Relaxed structures: AlCo

Films of AlCo with (11-20) faces were cut to different thicknesses. Each has the bulk's composition, and bare surfaces. The in-plane lattice was held at the bulk's, and all atoms relaxed.

The (11-20) surface of AlCo (P-6m2), 4.1 Å film, spin-polarized, relaxed in PBEsol (VASP):
6
Lattice="3.7554 0 0 0 4.6836 0 0 0 15.7057" pbc="T T F"
Al 0 2.33 6.435
Co 1.878 0.855 6.718
Co 1.878 3.095 7.853
Al 0 4.586 7.853
Co 1.878 0.855 8.988
Al 0 2.33 9.271

The (11-20) surface of AlCo (P-6m2), 5.4 Å film, spin-polarized, relaxed in PBEsol (VASP):
8
Lattice="3.7554 0 0 0 4.6836 0 0 0 17.0585" pbc="T T F"
Al 0 2.328 6.381
Co 1.878 0.934 6.871
Co 1.878 3.093 7.765
Al 0 4.573 7.846
Al 0 2.231 9.213
Co 1.878 0.752 9.293
Co 1.878 3.276 10.188
Al 0 4.669 10.677

The (11-20) surface of AlCo (P-6m2), 6.8 Å film, spin-polarized, relaxed in PBEsol (VASP):
10
Lattice="3.7554 0 0 0 4.6836 0 0 0 18.4114" pbc="T T F"
Al 0 2.352 6.391
Co 1.878 0.969 6.821
Co 1.878 3.099 7.842
Al 0 4.601 7.801
Co 1.878 0.69 9.206
Al 0 2.249 9.206
Co 1.878 3.099 10.569
Al 0 4.601 10.61
Co 1.878 0.969 11.59
Al 0 2.352 12.021

The (11-20) surface of AlCo (P-6m2), 8.1 Å film, spin-polarized, relaxed in PBEsol (VASP):
12
Lattice="3.7554 0 0 0 4.6836 0 0 0 19.7642" pbc="T T F"
Al 0 2.369 6.387
Co 1.878 1.007 6.903
Co 1.878 3.13 7.83
Al 0 4.602 7.831
Al 0 2.242 9.157
Co 1.878 0.7 9.297
Co 1.878 3.042 10.467
Al 0 4.584 10.607
Co 1.878 0.789 11.934
Al 0 2.26 11.933
Co 1.878 3.349 12.861
Al 0 0.028 13.378
